Trigonal TaCo4Al from first principles

The starting structure is that of NbCo4Al (P-3m1), with Nb replaced by Ta.

Structure relaxed by PBE in the program VASP. Also run on that structure: r2SCAN (Quantum ESPRESSO).

Computing times, on virtual CPUs of a shared server
Method | k-points | One run
PBE (VASP) | 8×8×4 | not given
r2SCAN (Quantum ESPRESSO) | 8×8×4 | 24 min on 16 CPUs
One run is the wall time to compute the 12-atom cell from scratch, at fixed geometry with those k-points, plus any analysis of its bands, orbitals and charges, which differs between methods.

The density of states is a broadened average over interpolated bands, and can be 20% or more from the value at the Fermi level itself. The spins were started parallel.

Property | Method and value
Formation energy (eV/atom) | PBE gives −0.234
Spin moment per atom (μB) | PBE gives 0.31, r2SCAN gives 1.01
Volume per atom (Å³) | PBE gives 12.25
Density of states within 0.4 eV of E_F (states/eV per atom) | PBE gives 1.25, r2SCAN gives 0.98

It has no band gap in PBE, and the states at the Fermi level are mainly Co d.

data_TaCo4Al
_symmetry_space_group_name_H-M 'P-3m1'
_symmetry_Int_Tables_number 164
_cell_length_a 4.72
_cell_length_b 4.72
_cell_length_c 7.617
_cell_angle_alpha 90
_cell_angle_beta 90
_cell_angle_gamma 120
loop_
_atom_site_label
_atom_site_fract_x
_atom_site_fract_y
_atom_site_fract_z
Al1 0.6667 0.3333 0.449
Co1 0 0 0.5
Co2 0 0 0
Co3 0.1695 0.3391 0.2508
Ta1 0.6667 0.3333 0.0825